Relaxed structures: SrLaAsS

One point defect at a time was put into SrLaAsS: La-on-Sr antisite; La vacancy; S interstitial. The perfect cell has 28 atoms. Its lattice was held, and the atoms relaxed.

A neutral La-on-Sr antisite in SrLaAsS (R3m), 28-atom cell, relaxed in r2SCAN (VASP):
{"group": "R3", "cell": {"a": 11.522, "c": 21.224}, "sites": [["As", "3a", 0, 0, 0.2451], ["As", "9b", 0.0462, 0.8141, 0.9136], ["As", "9b", 0.1427, 0.4277, 0.2447], ["La", "3a", 0, 0, 0.5012], ["La", "3a", 0, 0, 0.9975], ["La", "9b", 0.0469, 0.8087, 0.1682], ["La", "9b", 0.1415, 0.427, 0.5], ["S", "3a", 0, 0, 0.7531], ["S", "9b", 0.048, 0.8089, 0.42], ["S", "9b", 0.1464, 0.4336, 0.7515], ["Sr", "9b", 0.0476, 0.8104, 0.6666], ["Sr", "9b", 0.1431, 0.4294, 0.0002]]}

A neutral La-on-Sr antisite in SrLaAsS (R3m), 28-atom cell, relaxed in PBEsol (GPAW):
{"group": "R3", "cell": {"a": 11.388, "c": 20.915}, "sites": [["As", "3a", 0, 0, 0.2452], ["As", "9b", 0.046, 0.8141, 0.9136], ["As", "9b", 0.1427, 0.4277, 0.2448], ["La", "3a", 0, 0, 0.5003], ["La", "3a", 0, 0, 0.9983], ["La", "9b", 0.0468, 0.8086, 0.1675], ["La", "9b", 0.1415, 0.4273, 0.4993], ["S", "3a", 0, 0, 0.7534], ["S", "9b", 0.0481, 0.8089, 0.4203], ["S", "9b", 0.1465, 0.4337, 0.7517], ["Sr", "9b", 0.0476, 0.8104, 0.667], ["Sr", "9b", 0.1431, 0.4292, 0.0006]]}

A neutral La vacancy in SrLaAsS (R3m), 28-atom cell, spin-polarized, relaxed in r2SCAN (VASP):
{"group": "R3", "cell": {"a": 11.522, "c": 21.224}, "sites": [["As", "3a", 0, 0, 0.1033], ["As", "9b", 0.0537, 0.8143, 0.7687], ["As", "9b", 0.1349, 0.4173, 0.1033], ["La", "9b", 0.0425, 0.8053, 0.0227], ["La", "9b", 0.1477, 0.4277, 0.3556], ["S", "3a", 0, 0, 0.6083], ["S", "9b", 0.0504, 0.7937, 0.2749], ["S", "9b", 0.1401, 0.4298, 0.61], ["Sr", "3a", 0, 0, 0.8565], ["Sr", "9b", 0.051, 0.8112, 0.5226], ["Sr", "9b", 0.1522, 0.4351, 0.8641]]}

A neutral La vacancy in SrLaAsS (R3m), 28-atom cell, spin-polarized, relaxed in PBEsol (GPAW) (doubtful):
{"group": "R3", "cell": {"a": 11.388, "c": 20.915}, "sites": [["As", "3a", 0, 0, 0.1034], ["As", "9b", 0.054, 0.8144, 0.7693], ["As", "9b", 0.1398, 0.4231, 0.1027], ["La", "9b", 0.0452, 0.8051, 0.0216], ["La", "9b", 0.1463, 0.4258, 0.355], ["S", "3a", 0, 0, 0.61], ["S", "9b", 0.0501, 0.7928, 0.2742], ["S", "9b", 0.1404, 0.4295, 0.6111], ["Sr", "3a", 0, 0, 0.8577], ["Sr", "9b", 0.0511, 0.8132, 0.5232], ["Sr", "9b", 0.1495, 0.435, 0.8639]]}

A neutral S interstitial in SrLaAsS (R3m), 28-atom cell, relaxed in r2SCAN (VASP):
{"group": "R3", "cell": {"a": 11.522, "c": 21.224}, "sites": [["As", "3a", 0, 0, 0.095], ["As", "9b", 0.0449, 0.8091, 0.7724], ["As", "9b", 0.1476, 0.4342, 0.1], ["La", "3a", 0, 0, 0.3496], ["La", "9b", 0.0469, 0.7993, 0.0251], ["La", "9b", 0.1437, 0.4314, 0.3605], ["S", "3a", 0, 0, 0.1999], ["S", "3a", 0, 0, 0.6112], ["S", "9b", 0.0584, 0.7963, 0.2826], ["S", "9b", 0.1469, 0.4308, 0.6135], ["Sr", "3a", 0, 0, 0.8603], ["Sr", "9b", 0.0466, 0.8122, 0.5243], ["Sr", "9b", 0.1219, 0.4077, 0.8576]]}

A neutral S interstitial in SrLaAsS (R3m), 28-atom cell, relaxed in PBEsol (GPAW):
{"group": "R3", "cell": {"a": 11.388, "c": 20.915}, "sites": [["As", "3a", 0, 0, 0.0974], ["As", "9b", 0.0445, 0.809, 0.7721], ["As", "9b", 0.1481, 0.4349, 0.0996], ["La", "3a", 0, 0, 0.3476], ["La", "9b", 0.0472, 0.8002, 0.0245], ["La", "9b", 0.1436, 0.4315, 0.3596], ["S", "3a", 0, 0, 0.2042], ["S", "3a", 0, 0, 0.6111], ["S", "9b", 0.0581, 0.7955, 0.2823], ["S", "9b", 0.1476, 0.4316, 0.6141], ["Sr", "3a", 0, 0, 0.8605], ["Sr", "9b", 0.0469, 0.8125, 0.5245], ["Sr", "9b", 0.1216, 0.4075, 0.8577]]}
